Relaxed structures: LaSi2

Films of LaSi2 with (100) faces were cut to different thicknesses. Each has the bulk's composition, and bare surfaces. The in-plane lattice was held at the bulk's, and all atoms relaxed.

The (100) surface of LaSi2 (I41/amd), 4.3 Å film, relaxed in PBE (VASP):
12
Lattice="4.3431 0 0 0 13.83 0 0 0 15.1683" pbc="T T F"
La 0 3.94 6.204
La 2.172 13.347 6.204
Si 2.172 5.977 6.646
Si 0 11.311 6.646
Si 0 1.159 7.41
Si 2.172 2.299 7.41
Si 2.172 8.074 7.759
Si 0 9.214 7.759
Si 2.172 4.396 8.522
Si 0 12.892 8.522
La 0 6.432 8.964
La 2.172 10.855 8.964

The (100) surface of LaSi2 (I41/amd), 6.5 Å film, relaxed in PBE (VASP):
18
Lattice="4.3431 0 0 0 13.83 0 0 0 17.3365" pbc="T T F"
Si 2.172 5.74 6.48
Si 2.172 8.09 6.473
Si 0 9.197 6.473
Si 0 11.547 6.48
La 0 3.584 6.722
La 2.172 13.703 6.722
Si 0 1.123 8.668
Si 2.172 2.335 8.668
Si 2.172 4.715 8.668
La 0 6.923 8.668
La 2.172 10.365 8.668
Si 0 12.573 8.668
La 0 3.584 10.614
La 2.172 13.703 10.614
Si 2.172 5.74 10.856
Si 2.172 8.09 10.864
Si 0 9.197 10.864
Si 0 11.547 10.856

The (100) surface of LaSi2 (I41/amd), 8.7 Å film, relaxed in PBE (VASP):
24
Lattice="4.3431 0 0 0 13.83 0 0 0 19.5048" pbc="T T F"
Si 2.172 5.769 6.521
Si 2.172 8.101 6.513
Si 0 9.186 6.513
Si 0 11.518 6.521
La 0 3.636 6.692
La 2.172 13.651 6.692
Si 0 1.162 8.574
Si 2.172 2.295 8.574
Si 2.172 4.659 8.684
Si 0 12.628 8.684
La 0 6.938 8.77
La 2.172 10.35 8.77
La 2.172 0.023 10.735
La 0 3.435 10.735
Si 2.172 5.713 10.821
Si 0 11.574 10.821
Si 2.172 8.077 10.931
Si 0 9.21 10.931
La 0 6.736 12.813
La 2.172 10.551 12.813
Si 0 1.186 12.992
Si 2.172 2.271 12.992
Si 2.172 4.603 12.984
Si 0 12.684 12.984
